Computed properties of HfZrTa4V2C8 (P2/m)

This crystal was derived from ZrTa2VC4 (R-3m; itself made from TaC by substitution) by replacing 50% of the Zr by Hf in an ordered pattern.

How was it computed?
We optimised the atoms and lattice with plane-wave r2SCAN in VASP, keeping the symmetry. For comparison we relaxed it with LDA (Quantum ESPRESSO) and the machine-learned potential PET-OMAD-S.

Computing times, on virtual CPUs of a shared server
Method | k-points | One run
r2SCAN (VASP) | 11×7×4 | not given
r2SCAN (GPAW) | 11×7×4 | 13 min on 8 CPUs
LDA (Quantum ESPRESSO) | 11×7×4 | not given
rSCAN (GPAW) | 11×7×4 | 11 min on 8 CPUs
PET-OMAD-S | n/a | under 1 s on 1 CPU
One run is the wall time to compute the 16-atom cell from scratch, at fixed geometry with those k-points, plus any analysis of its bands, orbitals and charges, which differs between methods.

The density of states is a broadened average over interpolated bands, and can be 20% or more from the value at the Fermi level itself. The formation energy's elemental references include diamond-cubic C.

Where are the atoms?
{"space_group": "P2/m (No. 10)", "abc_angstrom": [5.468, 3.155, 10.35], "angles": [90, 100.15, 90], "sites": [["C", "2n", 0.119, 0.5, 0.8637], ["C", "2m", 0.3767, 0, 0.1375], ["C", "2m", 0.1284, 0, 0.3864], ["C", "2n", 0.3709, 0.5, 0.6139], ["V", "1f", 0, 0.5, 0.5], ["V", "1g", 0.5, 0, 0.5], ["Hf", "1a", 0, 0, 0], ["Zr", "1e", 0.5, 0.5, 0], ["Ta", "2m", 0.2453, 0, 0.7361], ["Ta", "2n", 0.2547, 0.5, 0.2642]]}

What does the calculation predict?
Property | r2SCAN | LDA | PET-OMAD-S
Formation energy (eV/atom) | −0.779 | −0.704 | −0.728
Volume per atom (Å³) | 10.98 | 10.56 | 10.72
Bulk modulus (GPa) | n/a | n/a | 277
Density of states within 0.4 eV of E_F (states/eV per atom) | 0.35 | 0.35 | n/a

It has no band gap in r2SCAN, and the states at the Fermi level are mainly V d and Ta d.

What is known of its stability?
At 0 K, PET-OMAD-S finds it unstable, with imaginary vibration at the zone centre (down to 35i cm⁻¹).